Relaxed structures: SiGe

A uniaxial stress strained SiGe along [110]. Positive strain is tensile. The atoms and the rest of the lattice relaxed, so that the only stress is the imposed one.

SiGe (F-43m), +0.75% uniaxial strain along [110], relaxed in HSE06 (our DFT code):
{"group": "Imm2", "cell": {"a": 3.924, "b": 3.955, "c": 5.537}, "sites": [["Ge", "2a", 0, 0, 0.0005], ["Si", "2b", 0, 0.5, 0.2495]]}

SiGe (F-43m), +0.75% uniaxial strain along [110], relaxed in WC (GPAW):
{"group": "Imm2", "cell": {"a": 3.927, "b": 3.958, "c": 5.54}, "sites": [["Ge", "2a", 0, 0, 0.0005], ["Si", "2b", 0, 0.5, 0.2495]]}

SiGe (F-43m), +1.5% uniaxial strain along [110], relaxed in HSE06 (our DFT code):
{"group": "Imm2", "cell": {"a": 3.923, "b": 3.984, "c": 5.523}, "sites": [["Ge", "2a", 0, 0, 0.001], ["Si", "2b", 0, 0.5, 0.249]]}

SiGe (F-43m), +1.5% uniaxial strain along [110], relaxed in WC (GPAW):
{"group": "Imm2", "cell": {"a": 3.926, "b": 3.988, "c": 5.525}, "sites": [["Ge", "2a", 0, 0, 0.001], ["Si", "2b", 0, 0.5, 0.249]]}

SiGe (F-43m), +2.25% uniaxial strain along [110], relaxed in HSE06 (our DFT code):
{"group": "Imm2", "cell": {"a": 3.922, "b": 4.014, "c": 5.508}, "sites": [["Ge", "2a", 0, 0, 0.0014], ["Si", "2b", 0, 0.5, 0.2486]]}

SiGe (F-43m), +2.25% uniaxial strain along [110], relaxed in WC (GPAW):
{"group": "Imm2", "cell": {"a": 3.925, "b": 4.017, "c": 5.509}, "sites": [["Ge", "2a", 0, 0, 0.0015], ["Si", "2b", 0, 0.5, 0.2485]]}

SiGe (F-43m), +2.25% uniaxial strain along [110], other dimensions held, relaxed in HSE06 (our DFT code):
{"group": "Imm2", "cell": {"a": 3.925, "b": 4.014, "c": 5.551}, "sites": [["Ge", "2a", 0, 0, 0.0013], ["Si", "2b", 0, 0.5, 0.2487]]}

SiGe (F-43m), +2.25% uniaxial strain along [110], other dimensions held, relaxed in WC (GPAW):
{"group": "Imm2", "cell": {"a": 3.929, "b": 4.017, "c": 5.556}, "sites": [["Ge", "2a", 0, 0, 0.0014], ["Si", "2b", 0, 0.5, 0.2486]]}
